Trigonal CdTiCl6 from first principles

This crystal was modelled from CdRhF6 (R-3) by replacing F by Cl, then replacing Rh by Ti.

r2SCAN: meta-GGA DFT (VASP), gave the structure
HSE06: hybrid DFT (VASP), at the r2SCAN geometry
PBEsol: plane-wave DFT (VASP), relaxed for itself
LDA+SOC: plane-wave DFT (GPAW), at the r2SCAN geometry

Computing times, on virtual CPUs of a shared Intel Xeon server
Method | k-points | One run
r2SCAN (VASP) | 7×7×7 | not given
PBEsol (VASP) | 7×7×7 | not given
LDA+SOC (GPAW) | 7×7×7 | 6.8 min on 4 CPUs
rSCAN (Quantum ESPRESSO) | 7×7×7 | not given
HSE06 (VASP) | 6×6×6 | not given
HSE06+BSE (VASP) | 5×5×5 | not given
One run is the wall time to compute the 8-atom cell from scratch, at fixed geometry with those k-points, plus any analysis of its bands, orbitals and charges, which differs between methods. HSE06 (VASP) takes its exact exchange from every second k-point along each axis. The time of a method with +BSE in its name includes its semilocal bands and screening, but not the run whose gap it borrows.

Optical values are for the mean permittivity over polarisations, from direct transitions, broadened by 0.1 eV or more, and lack excitons, local fields and phonons. They have a k-mesh of their own (10×10×10), which can leave them a few per cent off. For HSE06 they come from the transitions of r2SCAN, all moved by the difference between the direct gaps, which can jump by a few tenths of an eV where that gap changes its k-point or its bands. The onset of absorption is not the band gap. In tests on known crystals, it was typically 23% too low in PBEsol and 8% too low in r2SCAN, but 9% too high with the hybrid HSE06. In tests on transparent crystals, the index at 589 nm was typically 11% too high in PBEsol and 6% too high in r2SCAN, and 3 or 4% off with the hybrid HSE06. In tests on known crystals, the index and extinction at 193 nm were typically 0.1 off, and at times 0.6. A method whose gap is too narrow can find absorption in a crystal that is really transparent at that wavelength.

{"space_group": "R-3 (No. 148, hexagonal axes)", "abc_angstrom": [6.205, 6.205, 17.007], "angles": [90, 90, 120], "sites": [["Cl", "18f", 0.018, 0.3601, 0.0878], ["Ti", "3b", 0, 0, 0.5], ["Cd", "3a", 0, 0, 0]]}

Ti has 6 Cl at 2.35 Å; Cd has 6 Cl at 2.64 Å.

Property | r2SCAN | HSE06 | PBEsol | LDA+SOC
Band gap (eV) | 2.15 | 3.03 | 1.78 | 1.69
Formation energy (eV/atom) | −1.581 | n/a | −1.371 | n/a
Volume per atom (Å³) | 23.63 | n/a | 22.92 | n/a
Onset of strong absorption (10 per μm), in eV | 2.41 | 3.27 | 2.09 | n/a
Reflectance at 589 nm (%) | 21.6 | 15.2 | 32.6 | n/a
Refractive index at 589 nm | 2.73 | 2.28 | 3.57 | n/a
Extinction coefficient at 193 nm | 1.06 | 0.54 | 0.81 | n/a
Bulk modulus (GPa) | n/a | n/a | 26 | n/a
Harmonic-mean electron mass (m_e) | 1.492 | n/a | 1.379 | n/a
Harmonic-mean hole mass (m_e) | n/a | n/a | 1.25 | n/a

In r2SCAN the gap is nearly direct; the valence edge is mainly Cl p; the conduction edge is mainly Ti d. Excitons were added by the Bethe-Salpeter equation (HSE06+BSE, in VASP), on r2SCAN bands moved rigidly to the gap of HSE06. In tests, such excitons' binding energies lay 10 to 90% above those of published calculations. The ions are held still. In a polar crystal their screening weakens the real binding, at times severalfold if it is well under 1 eV. HSE06's gap is often 1 to 3 eV too narrow in a wide-gap crystal, and about 1 eV in a thin film, which puts the excitons too low by as much, and an index up to 15% too high. In HSE06+BSE, the lowest direct exciton's binding energy is 1.02 eV, the lowest bright exciton's energy is 2.40 eV and the onset of strong absorption is 2.35 eV. The binding energy counts from the smallest direct gap, and that exciton is dark or weak.

At 0 K, PBEsol finds no imaginary vibration at the zone centre.